Trigonal YGaCO from first principles

YGaCO was modelled from YAlCO (R-3m) by replacing Al by Ga.

How was it computed?
PBEsol: plane-wave DFT (Quantum ESPRESSO), gave the structure
HSE06: hybrid DFT (VASP), at the PBEsol geometry
MACE-MPA-0: machine-learned potential, relaxed for itself

Computing times, on virtual CPUs of a shared Intel Xeon server
Method | k-points | One run
PBEsol (Quantum ESPRESSO) | 8×8×8 | 3.1 min on 4 CPUs
r2SCAN (VASP) | 8×8×8 | not given
HSE06 (VASP) | 5×5×5 | not given
MACE-MPA-0 | n/a | under 1 s on 1 CPU
One run is the wall time to compute the 8-atom cell from scratch, at fixed geometry with those k-points, plus any analysis of its bands, orbitals and charges, which differs between methods.

The formation energy's elemental references include diamond-cubic C.

Where are the atoms?
data_YGaCO
_symmetry_space_group_name_H-M 'R-3m'
_symmetry_Int_Tables_number 166
_cell_length_a 3.459
_cell_length_b 3.459
_cell_length_c 31.137
_cell_angle_alpha 90
_cell_angle_beta 90
_cell_angle_gamma 120
loop_
_atom_site_label
_atom_site_fract_x
_atom_site_fract_y
_atom_site_fract_z
C1 0 0 0.1172
O1 0 0 0.2998
Ga1 0 0 0.2379
Y1 0 0 0
Y2 0 0 0.5

Ga has 3 C at 2.11 and 1 O at 1.93 Å.

What does the calculation predict?
Property | Method and value
Band gap (eV) | PBEsol gives 0.89, HSE06 gives 1.64
Formation energy (eV/atom) | PBEsol gives −1.406, MACE-MPA-0 gives −1.380
Volume per atom (Å³) | PBEsol gives 13.44, MACE-MPA-0 gives 13.65
Bulk modulus (GPa) | PBEsol gives 157, MACE-MPA-0 gives 133
Harmonic-mean electron mass (m_e) | PBEsol gives 0.536
Harmonic-mean hole mass (m_e) | PBEsol gives 0.29

In PBEsol the gap is indirect; the valence edge is mainly C p; the conduction edge is mainly Y d and C p.

What is known of its stability?
At 0 K, PBEsol finds no imaginary vibration at the zone centre, though MACE-MPA-0 finds it unstable, with imaginary vibration in a supercell of 32 atoms (down to 55i cm⁻¹).